Relaxed structures: K2AgIrCl6

A uniaxial stress strained K2AgIrCl6 along [1-100]. Positive strain is tensile. Indices refer to the conventional cell of the ordered crystal (P-3m1). The atoms and the rest of the lattice relaxed, so that the only stress is the imposed one.

K2AgIrCl6 (P-3m1), relaxed in LDA (VASP):
{"group": "P-3m1", "cell": {"a": 6.613, "c": 6.567}, "sites": [["Ag", "1a", 0, 0, 0], ["Cl", "6i", 0.1639, 0.3277, 0.2891], ["Ir", "1b", 0, 0, 0.5], ["K", "2d", "1/3", "2/3", 0.6689]]}

K2AgIrCl6 (P-3m1), relaxed in SOGGA11 (VASP):
{"group": "P-3m1", "cell": {"a": 7.444, "c": 7.019}, "sites": [["Ag", "1a", 0, 0, 0], ["Cl", "6i", 0.1487, 0.2974, 0.2999], ["Ir", "1b", 0, 0, 0.5], ["K", "2d", "1/3", "2/3", 0.6764]]}

K2AgIrCl6 (P-3m1), -0.5% uniaxial strain along [1-100], relaxed in HSE06 (our DFT code):
{"group": "C2/m", "cell": {"a": 12.026, "b": 6.992, "c": 6.881, "beta": 90.02}, "sites": [["Ag", "2a", 0, 0, 0], ["Cl", "4i", 0.1567, 0, 0.2952], ["Cl", "8j", 0.0794, 0.2349, 0.7021], ["Ir", "2c", 0, 0, 0.5], ["K", "4i", 0.1669, 0.5, 0.3459]]}

K2AgIrCl6 (P-3m1), -0.5% uniaxial strain along [1-100], relaxed in PBEsol (our DFT code):
{"group": "C2/m", "cell": {"a": 11.728, "b": 6.819, "c": 6.729, "beta": 90.22}, "sites": [["Ag", "2a", 0, 0, 0], ["Cl", "4i", 0.1598, 0, 0.7097], ["Cl", "8j", 0.0803, 0.239, 0.2935], ["Ir", "2c", 0, 0, 0.5], ["K", "4i", 0.1672, 0.5, 0.6626]]}

K2AgIrCl6 (P-3m1), -0.5% uniaxial strain along [1-100], relaxed in r2SCAN (our DFT code):
{"group": "C2/m", "cell": {"a": 11.884, "b": 6.907, "c": 6.764, "beta": 90.08}, "sites": [["Ag", "2a", 0, 0, 0], ["Cl", "4i", 0.1603, 0, 0.7073], ["Cl", "8j", 0.0805, 0.2397, 0.2946], ["Ir", "2c", 0, 0, 0.5], ["K", "4i", 0.1667, 0.5, 0.6644]]}

K2AgIrCl6 (P-3m1), -0.5% uniaxial strain along [1-100], relaxed in LDA (VASP):
{"group": "C2/m", "cell": {"a": 11.396, "b": 6.627, "c": 6.573, "beta": 90.64}, "sites": [["Ag", "2a", 0, 0, 0], ["Cl", "4i", 0.1645, 0, 0.7143], ["Cl", "8j", 0.0819, 0.2455, 0.2907], ["Ir", "2c", 0, 0, 0.5], ["K", "4i", 0.168, 0.5, 0.6692]]}

K2AgIrCl6 (P-3m1), +0.5% uniaxial strain along [1-100], relaxed in HSE06 (our DFT code):
{"group": "C2/m", "cell": {"a": 12.147, "b": 6.96, "c": 6.873, "beta": 90.47}, "sites": [["Ag", "2a", 0, 0, 0], ["Cl", "4i", 0.1564, 0, 0.2998], ["Cl", "8j", 0.078, 0.2358, 0.7044], ["Ir", "2c", 0, 0, 0.5], ["K", "4i", 0.1649, 0.5, 0.3467]]}

K2AgIrCl6 (P-3m1), +0.5% uniaxial strain along [1-100], relaxed in PBEsol (our DFT code):
{"group": "C2/m", "cell": {"a": 11.846, "b": 6.793, "c": 6.722, "beta": 90.01}, "sites": [["Ag", "2a", 0, 0, 0], ["Cl", "4i", 0.1596, 0, 0.7059], ["Cl", "8j", 0.0789, 0.2397, 0.2917], ["Ir", "2c", 0, 0, 0.5], ["K", "4i", 0.1666, 0.5, 0.6619]]}

K2AgIrCl6 (P-3m1), +0.5% uniaxial strain along [1-100], relaxed in r2SCAN (our DFT code):
{"group": "C2/m", "cell": {"a": 12.004, "b": 6.884, "c": 6.756, "beta": 90.23}, "sites": [["Ag", "2a", 0, 0, 0], ["Cl", "4i", 0.1596, 0, 0.2958], ["Cl", "8j", 0.0797, 0.2403, 0.7068], ["Ir", "2c", 0, 0, 0.5], ["K", "4i", 0.166, 0.5, 0.3364]]}

K2AgIrCl6 (P-3m1), +0.5% uniaxial strain along [1-100], relaxed in LDA (VASP):
{"group": "C2/m", "cell": {"a": 11.51, "b": 6.6, "c": 6.56, "beta": 90.52}, "sites": [["Ag", "2a", 0, 0, 0], ["Cl", "4i", 0.1633, 0, 0.292], ["Cl", "8j", 0.0819, 0.246, 0.7124], ["Ir", "2c", 0, 0, 0.5], ["K", "4i", 0.1654, 0.5, 0.3311]]}

K2AgIrCl6 (P-3m1), +1% uniaxial strain along [1-100], relaxed in HSE06 (our DFT code):
{"group": "C2/m", "cell": {"a": 12.208, "b": 6.955, "c": 6.874, "beta": 90.17}, "sites": [["Ag", "2a", 0, 0, 0], ["Cl", "4i", 0.1563, 0, 0.3003], ["Cl", "8j", 0.0771, 0.2359, 0.7043], ["Ir", "2c", 0, 0, 0.5], ["K", "4i", 0.1659, 0.5, 0.3476]]}

K2AgIrCl6 (P-3m1), +1% uniaxial strain along [1-100], relaxed in PBEsol (our DFT code):
{"group": "C2/m", "cell": {"a": 11.906, "b": 6.781, "c": 6.718, "beta": 90.09}, "sites": [["Ag", "2a", 0, 0, 0], ["Cl", "4i", 0.1594, 0, 0.2957], ["Cl", "8j", 0.0784, 0.24, 0.709], ["Ir", "2c", 0, 0, 0.5], ["K", "4i", 0.1662, 0.5, 0.3386]]}

K2AgIrCl6 (P-3m1), +1% uniaxial strain along [1-100], relaxed in r2SCAN (our DFT code):
{"group": "C2/m", "cell": {"a": 12.064, "b": 6.874, "c": 6.752, "beta": 90.33}, "sites": [["Ag", "2a", 0, 0, 0], ["Cl", "4i", 0.1593, 0, 0.2971], ["Cl", "8j", 0.0792, 0.2406, 0.7074], ["Ir", "2c", 0, 0, 0.5], ["K", "4i", 0.1657, 0.5, 0.3369]]}

K2AgIrCl6 (P-3m1), +1% uniaxial strain along [1-100], relaxed in LDA (VASP):
{"group": "C2/m", "cell": {"a": 11.568, "b": 6.589, "c": 6.554, "beta": 90.68}, "sites": [["Ag", "2a", 0, 0, 0], ["Cl", "4i", 0.163, 0, 0.2936], ["Cl", "8j", 0.0816, 0.2463, 0.7131], ["Ir", "2c", 0, 0, 0.5], ["K", "4i", 0.165, 0.5, 0.3313]]}

K2AgIrCl6 (P-3m1), +1% uniaxial strain along [1-100], other dimensions held, relaxed in HSE06 (our DFT code):
{"group": "C2/m", "cell": {"a": 12.208, "b": 6.978, "c": 6.877, "beta": 90.0}, "sites": [["Ag", "2a", 0, 0, 0], ["Cl", "4i", 0.1568, 0, 0.3004], ["Cl", "8j", 0.0766, 0.2353, 0.7042], ["Ir", "2c", 0, 0, 0.5], ["K", "4i", 0.1657, 0.5, 0.3483]]}

K2AgIrCl6 (P-3m1), +1% uniaxial strain along [1-100], other dimensions held, relaxed in PBEsol (our DFT code):
{"group": "C2/m", "cell": {"a": 11.906, "b": 6.806, "c": 6.725, "beta": 90.0}, "sites": [["Ag", "2a", 0, 0, 0], ["Cl", "4i", 0.1591, 0, 0.2948], ["Cl", "8j", 0.0785, 0.2392, 0.7084], ["Ir", "2c", 0, 0, 0.5], ["K", "4i", 0.1664, 0.5, 0.3397]]}

K2AgIrCl6 (P-3m1), +1% uniaxial strain along [1-100], other dimensions held, relaxed in r2SCAN (our DFT code):
{"group": "C2/m", "cell": {"a": 12.064, "b": 6.896, "c": 6.76, "beta": 90.0}, "sites": [["Ag", "2a", 0, 0, 0], ["Cl", "4i", 0.1593, 0, 0.2959], ["Cl", "8j", 0.079, 0.24, 0.7065], ["Ir", "2c", 0, 0, 0.5], ["K", "4i", 0.1665, 0.5, 0.338]]}

K2AgIrCl6 (P-3m1), +1% uniaxial strain along [1-100], other dimensions held, relaxed in LDA (VASP):
{"group": "C2/m", "cell": {"a": 11.568, "b": 6.612, "c": 6.567, "beta": 90.0}, "sites": [["Ag", "2a", 0, 0, 0], ["Cl", "4i", 0.1631, 0, 0.2908], ["Cl", "8j", 0.0811, 0.2456, 0.7114], ["Ir", "2c", 0, 0, 0.5], ["K", "4i", 0.1667, 0.5, 0.3328]]}

K2AgIrCl6 (P-3m1), +1% uniaxial strain along [1-100], other dimensions held, relaxed in SOGGA11 (VASP):
{"group": "C2/m", "cell": {"a": 13.023, "b": 7.444, "c": 7.017, "beta": 90.0}, "sites": [["Ag", "2a", 0, 0, 0], ["Cl", "4i", 0.1491, 0, 0.3042], ["Cl", "8j", 0.0725, 0.223, 0.7018], ["Ir", "2c", 0, 0, 0.5], ["K", "4i", 0.1668, 0.5, 0.3255]]}
